Relaxed structures: SnSi3Ge4

In SnSi3Ge4, every Si atom was replaced by Zr, Hf or Pb. Each began in the structure of SnSi3Ge4, and the atoms and the lattice relaxed within its symmetry.

SnSi3Ge4 (P3m1), relaxed in PBE (VASP):
{"group": "P3m1", "cell": {"a": 4.048, "c": 26.772}, "sites": [["Ge", "1a", 0, 0, 0.0154], ["Ge", "1a", 0, 0, 0.5154], ["Ge", "1a", 0, 0, 0.776], ["Ge", "1c", "2/3", "1/3", 0.1354], ["Ge", "1c", "2/3", "1/3", 0.2292], ["Ge", "1c", "2/3", "1/3", 0.3965], ["Ge", "1c", "2/3", "1/3", 0.6353], ["Ge", "1c", "2/3", "1/3", 0.8952], ["Si", "1a", 0, 0, 0.1067], ["Si", "1a", 0, 0, 0.2578], ["Si", "1a", 0, 0, 0.6068], ["Si", "1a", 0, 0, 0.8663], ["Si", "1c", "2/3", "1/3", 0.4867], ["Si", "1c", "2/3", "1/3", 0.9864], ["Sn", "1a", 0, 0, 0.3557], ["Sn", "1c", "2/3", "1/3", 0.7353]]}

SnHf3Ge4 (P3m1), unstable to distortion according to a learned potential, relaxed in PBE (VASP):
{"group": "P3m1", "cell": {"a": 4.532, "c": 24.105}, "sites": [["Ge", "1a", 0, 0, 0.0001], ["Ge", "1a", 0, 0, 0.5227], ["Ge", "1a", 0, 0, 0.7719], ["Ge", "1c", "2/3", "1/3", 0.0993], ["Ge", "1c", "2/3", "1/3", 0.2039], ["Ge", "1c", "2/3", "1/3", 0.402], ["Ge", "1c", "2/3", "1/3", 0.6258], ["Ge", "1c", "2/3", "1/3", 0.8774], ["Hf", "1a", 0, 0, 0.1143], ["Hf", "1a", 0, 0, 0.2433], ["Hf", "1a", 0, 0, 0.6433], ["Hf", "1a", 0, 0, 0.8897], ["Hf", "1c", "2/3", "1/3", 0.518], ["Hf", "1c", "2/3", "1/3", 0.9902], ["Sn", "1a", 0, 0, 0.3634], ["Sn", "1c", "2/3", "1/3", 0.7348]]}
